Computed properties of HfZr3Mn8 (P3m1)

HfZr3Mn8 was derived from ZrMn2 (P63/mmc) by replacing 25% of the Zr by Hf in an ordered pattern.

PBEsol: plane-wave DFT (Quantum ESPRESSO), gave the structure
SevenNet-0: machine-learned potential, relaxed for itself
PBE: plane-wave DFT (VASP), at the PBEsol geometry

Computing times, on virtual CPUs of a shared server
Method | k-points | One run
PBEsol (Quantum ESPRESSO) | 7×7×4 | 4.8 min on 16 CPUs
PBE (VASP) | 7×7×4 | not given
SevenNet-0 | n/a | under 1 s on 1 CPU
One run is the wall time to compute the 12-atom cell from scratch, at fixed geometry with those k-points, plus any analysis of its bands, orbitals and charges, which differs between methods.

The density of states is a broadened average over interpolated bands, and can be 20% or more from the value at the Fermi level itself. The formation energy's elemental references include antiferromagnetic fcc Mn. The spins were started parallel, and another order may lie lower.

The crystal is trigonal, P3m1 (No. 156), with a = 4.850 Å, c = 8.077 Å. Its sites are Mn 1a (0, 0, 0.501), 1a (0, 0, 0.000), 3d (0.1701, 0.3402, 0.751), 3d (0.3397, 0.1699, 0.249); Hf 1b (1/3, 2/3, 0.063); Zr 1c (2/3, 1/3, 0.563), 1c (2/3, 1/3, 0.937), 1b (1/3, 2/3, 0.436).

Formation energy (eV/atom): PBEsol gives −0.249, SevenNet-0 gives −0.218
Spin moment per atom (μB): PBEsol gives 0.31, PBE gives 0.37
Volume per atom (Å³): PBEsol gives 13.71, SevenNet-0 gives 14.37
Bulk modulus (GPa): SevenNet-0 gives 165
Density of states within 0.4 eV of E_F (states/eV per atom): PBEsol gives 1.27, PBE gives 1.24

It has no band gap in PBEsol, and the states at the Fermi level are mainly Mn d.

At 0 K, SevenNet-0 finds no imaginary vibration in a supercell of 48 atoms.